Relaxed structures: Ge2STe

One point defect at a time was put into Ge2STe: S vacancy; Te vacancy; Ge interstitial. The perfect cell has 32 atoms. Its lattice was held, and the atoms relaxed.

Ge2STe (Pm), relaxed in LDA (CP2K):
{"group": "Pm", "cell": {"a": 4.144, "b": 3.938, "c": 5.77, "beta": 93.9}, "sites": [["Ge", "1a", 0.9558, 0, 0.9864], ["Ge", "1b", 0.5185, 0.5, 0.536], ["S", "1b", 0.5734, 0.5, 0.9582], ["Te", "1a", 0.0363, 0, 0.4774]]}

A neutral S vacancy in Ge2STe (Pm), 32-atom cell, relaxed in PBEsol (our DFT code):
31
Lattice="5.8196 7.9274 0.0001 5.8196 -7.9274 0.0001 5.2681 0 -8.3341" pbc="T T T"
Ge 10.936 0.269 -8.302
Ge 10.94 3.665 -8.304
Ge 5.175 0.008 -7.974
Ge 10.923 -3.972 -7.947
S 10.842 1.962 -6.533
S 10.874 -5.957 -6.39
Ge 8.395 1.929 -6.394
S 10.869 6.084 -6.42
Ge 8.465 -5.924 -6.292
S 10.815 -2.21 -6.331
Ge 8.514 5.941 -6.296
Ge 8.423 -2.127 -6.2
Te 8.165 -0.046 -4.268
Te 13.991 0.007 -4.349
Te 8.173 3.953 -4.342
Te 8.201 -4.065 -4.201
Ge 11.14 -0.078 -4.089
Ge 11.122 3.904 -4.066
Ge 11.101 -3.986 -3.891
Ge 5.376 -0.115 -3.905
S 11.058 1.951 -2.548
S 5.294 -2.126 -2.439
S 11.11 -1.979 -2.427
Ge 2.92 -1.91 -2.172
Ge 8.673 1.952 -2.171
Ge 8.722 -1.986 -2.139
Ge 5.503 1.894 -2.114
Te 3.08 0.849 -1.083
Te 8.518 3.96 -0.164
Te 8.769 0.019 -0.131
Te 8.526 -3.896 -0.009

A neutral S vacancy in Ge2STe (Pm), 32-atom cell, relaxed in LDA (CP2K):
31
Lattice="5.7697 7.8767 0.0061 5.7697 -7.8767 0.0061 5.2144 0 -8.2634" pbc="T T T"
Ge 10.825 3.575 -8.213
Ge 10.83 0.092 -8.116
Ge 10.823 -3.901 -7.979
Ge 5.159 0.009 -7.933
S 10.797 -5.855 -6.381
S 10.654 -2.035 -6.436
S 10.73 1.872 -6.446
S 10.789 6.074 -6.367
Ge 8.288 1.9 -6.295
Ge 8.414 -5.87 -6.241
Ge 8.262 -2.023 -6.226
Ge 8.456 5.923 -6.242
Te 8.085 -0.034 -4.251
Te 13.871 0.05 -4.301
Te 8.097 3.94 -4.316
Te 8.142 -3.969 -4.241
Ge 11.059 -0.077 -4.028
Ge 11.034 3.868 -4.007
Ge 5.328 -0.094 -3.846
Ge 5.25 3.845 -3.789
S 10.948 1.955 -2.492
S 5.257 -2.105 -2.393
S 11.035 -1.986 -2.372
Ge 8.668 -1.977 -2.079
Ge 2.886 -1.904 -2.132
Ge 5.498 1.864 -2.062
Ge 8.564 1.946 -2.129
Te 3.05 0.682 -0.91
Te 8.414 3.941 -0.172
Te 8.699 0.025 -0.128
Te 8.441 -3.87 -0.046

A neutral Te vacancy in Ge2STe (Pm), 32-atom cell, relaxed in PBEsol (our DFT code):
31
Lattice="5.8196 7.9274 0.0001 5.8196 -7.9274 0.0001 5.2681 0 -8.3341" pbc="T T T"
Ge 11.015 -3.942 -8.091
Ge 5.163 0 -8.135
Ge 11.015 3.942 -8.091
Ge 10.749 0 -7.964
S 10.925 -5.895 -6.553
S 10.925 5.895 -6.553
Ge 8.67 -1.495 -6.543
Ge 8.67 1.495 -6.543
Ge 8.502 -5.88 -6.392
S 11.031 -1.942 -6.436
S 11.031 1.942 -6.436
Ge 8.502 5.88 -6.392
Te 14.116 0 -4.407
Te 8.317 -3.953 -4.268
Te 8.317 3.953 -4.268
Te 8.336 0 -4.158
Ge 5.418 0 -4.052
Ge 5.455 -3.957 -3.982
Ge 5.455 3.957 -3.982
Ge 11.261 0 -3.914
S 5.337 -1.958 -2.476
S 5.337 1.958 -2.476
S 11.244 -2.039 -2.357
S 11.244 2.039 -2.357
Ge 8.721 -5.938 -2.343
Ge 8.721 5.938 -2.343
Ge 8.833 -2.069 -2.1
Ge 8.833 2.069 -2.1
Te 8.646 -4.102 -0.089
Te 8.79 0 -0.11
Te 8.646 4.102 -0.089

A neutral Te vacancy in Ge2STe (Pm), 32-atom cell, relaxed in LDA (CP2K):
31
Lattice="5.7697 7.8767 0.0061 5.7697 -7.8767 0.0061 5.2144 0 -8.2634" pbc="T T T"
Ge 5.143 0 -8.069
Ge 10.934 -3.929 -8.022
Ge 10.934 3.929 -8.022
Ge 10.673 0 -7.931
S 10.826 -5.865 -6.478
Ge 8.576 -1.488 -6.51
Ge 8.576 1.488 -6.51
S 10.826 5.865 -6.478
S 10.921 -1.929 -6.392
S 10.921 1.929 -6.392
Ge 8.419 -5.846 -6.322
Ge 8.419 5.846 -6.322
Te 13.971 0 -4.346
Te 8.235 -3.926 -4.228
Te 8.235 3.926 -4.228
Te 8.237 0 -4.129
Ge 5.394 0 -3.997
Ge 5.429 -3.931 -3.937
Ge 11.178 0 -3.884
Ge 5.429 3.931 -3.937
S 5.289 -1.949 -2.428
S 5.289 1.949 -2.428
Ge 8.637 -5.903 -2.297
S 11.142 -2.026 -2.326
S 11.142 2.026 -2.326
Ge 8.637 5.903 -2.297
Ge 8.745 -2.043 -2.077
Ge 8.745 2.043 -2.077
Te 8.545 -4.067 -0.081
Te 8.718 0 -0.101
Te 8.545 4.067 -0.081

A neutral Ge interstitial in Ge2STe (Pm), 32-atom cell, relaxed in PBEsol (our DFT code):
33
Lattice="5.8196 7.9274 0.0001 5.8196 -7.9274 0.0001 5.2681 0 -8.3341" pbc="T T T"
Te 13.737 -0.052 -8.307
Te 13.737 3.896 -8.307
S 10.651 1.922 -7.205
S 10.857 -1.952 -6.638
S 10.857 5.795 -6.638
Ge 8.695 -6.006 -6.445
Ge 8.238 1.922 -6.359
Ge 8.464 -2.006 -6.315
Ge 8.464 5.849 -6.315
S 5.687 1.922 -5.87
Ge 12.17 1.922 -5.576
Te 8.644 -0.016 -4.196
Ge 5.718 0.247 -4.156
Ge 5.718 3.596 -4.156
Te 8.644 3.859 -4.196
Te 8.615 -3.993 -4.141
Te 2.795 -0.091 -4.141
Ge 5.665 -4.289 -3.787
Ge 11.485 0.205 -3.787
S 5.647 1.922 -2.337
Ge 3.172 1.922 -2.166
Ge 3.079 -2.091 -2.126
Ge 8.899 -1.993 -2.125
Ge 8.85 1.922 -2.081
S 11.375 1.922 -2.083
S 5.52 -2.208 -1.956
S 11.34 -1.876 -1.956
Ge 5.627 -0.305 -0.149
Ge 5.627 4.149 -0.149
Te 8.47 -4 -0.048
Ge 5.627 -3.721 -0.01
Te 2.651 -0.084 -0.048
Ge 5.627 7.564 -0.01

A neutral Ge interstitial in Ge2STe (Pm), 32-atom cell, relaxed in LDA (CP2K):
33
Lattice="5.7697 7.8767 0.0061 5.7697 -7.8767 0.0061 5.2144 0 -8.2634" pbc="T T T"
Te 13.606 -0.042 -8.219
Te 13.606 3.86 -8.219
S 10.534 1.909 -7.143
S 10.754 -1.935 -6.577
S 10.754 5.754 -6.577
Ge 8.573 -5.967 -6.368
Ge 8.378 -1.994 -6.261
Ge 8.127 1.91 -6.304
Ge 8.378 5.813 -6.261
S 5.616 1.909 -5.81
Ge 12.019 1.909 -5.532
Te 8.535 -3.959 -4.079
Te 2.766 -0.098 -4.085
Te 8.565 -0.022 -4.148
Ge 5.684 0.236 -4.113
Ge 5.684 3.583 -4.113
Te 8.565 3.841 -4.148
Ge 5.653 -4.255 -3.769
Ge 11.423 0.198 -3.763
S 5.608 1.909 -2.309
Ge 3.044 -2.084 -2.11
Ge 8.813 -1.974 -2.104
Ge 3.148 1.909 -2.146
Ge 8.783 1.909 -2.07
S 11.295 1.909 -2.072
S 5.474 -2.187 -1.945
S 11.244 -1.871 -1.939
Ge 5.596 -0.295 -0.146
Ge 5.596 4.114 -0.146
Te 8.383 -3.974 -0.024
Ge 5.589 -3.694 -0.007
Te 2.614 -0.084 -0.03
Ge 5.589 7.513 -0.007
